Tetragonal PdIr7Si4 from first principles

PdIr7Si4 was derived from Pt2Si (I4/mmm) by replacing 12.5% of the Pt by Pd in an ordered pattern, then replacing Pt by Ir.

How was it computed?
Our DFT code relaxed the cell in PBEsol, with our DFT code's soft PAW datasets, plane waves to 420 eV, Gaussian smearing of 0.1 eV. A copy was also relaxed with the hybrid HSE06 (our DFT code) and the machine-learned potential PET-OMat-S.

Computing times, on virtual CPUs of a shared AMD EPYC server
Method | k-points | One run
PBEsol (our DFT code) | 6×6×6 | 47 s on 1 CPU
r2SCAN (our DFT code) | 6×6×6 | 51 s on 1 CPU
mBEEF (VASP) | 6×6×6 | not given
HSE06 (our DFT code) | 6×6×6 | 82 s on 8 CPUs
HSE12 (our DFT code) | 6×6×6 | 82 s on 8 CPUs
PET-OMat-S | n/a | 2.3 s on 1 CPU
PBEsol+DMFT (w2dynamics) | 6×6×6 | not given
One run is the wall time to compute the 12-atom cell from scratch, at fixed geometry with those k-points, plus any analysis of its bands, orbitals and charges, which differs between methods. DMFT's k-points and times are for primitive cells, which can have fewer atoms, and one run covers its bands and all the iterations of its loop.

HSE06 tends to make a metal's bands too wide and its moments too large, so a GGA is often nearer to measurement. The density of states is a broadened average over interpolated bands, and can be 20% or more from the value at the Fermi level itself.

Where are the atoms?
data_PdIr7Si4
_symmetry_space_group_name_H-M 'I-42m'
_symmetry_Int_Tables_number 121
_cell_length_a 5.598
_cell_length_b 5.598
_cell_length_c 11.211
_cell_angle_alpha 90
_cell_angle_beta 90
_cell_angle_gamma 90
loop_
_atom_site_label
_atom_site_fract_x
_atom_site_fract_y
_atom_site_fract_z
Si1 0.2551 0.2551 0.3735
Pd1 0 0 0.5
Ir1 0 0.5 0.25
Ir2 0 0 0
Ir3 0 0.5 0
Ir4 0 0 0.2529

What does the calculation predict?
Formation energy (eV/atom): PBEsol gives −0.505, HSE06 gives −0.646, PET-OMat-S gives −0.507
Volume per atom (Å³): PBEsol gives 14.64, HSE06 gives 14.61, PET-OMat-S gives 15.11
Bulk modulus (GPa): PBEsol gives 263, HSE06 gives 269, PET-OMat-S gives 238
Density of states within 0.4 eV of E_F (states/eV per atom): PBEsol gives 0.68, HSE06 gives 0.43
Shear modulus (GPa): PBEsol gives 74, HSE06 gives 72, PET-OMat-S gives 55

It has no band gap in PBEsol, and the states at the Fermi level are mainly Ir d. It has none in HSE06 or HSE12 either. Dynamical mean-field theory (PBEsol+DMFT in w2dynamics; U = 5.1 eV and J = 0.7 eV on Pd d) describes the paramagnet at 600 K. Such results depend on U and J. The paramagnet is a Fermi liquid. It has a mass enhancement of 1.0 and no large unscreened d moment.

What is known of its stability?
At 0 K, PBEsol finds no imaginary vibration at the zone centre.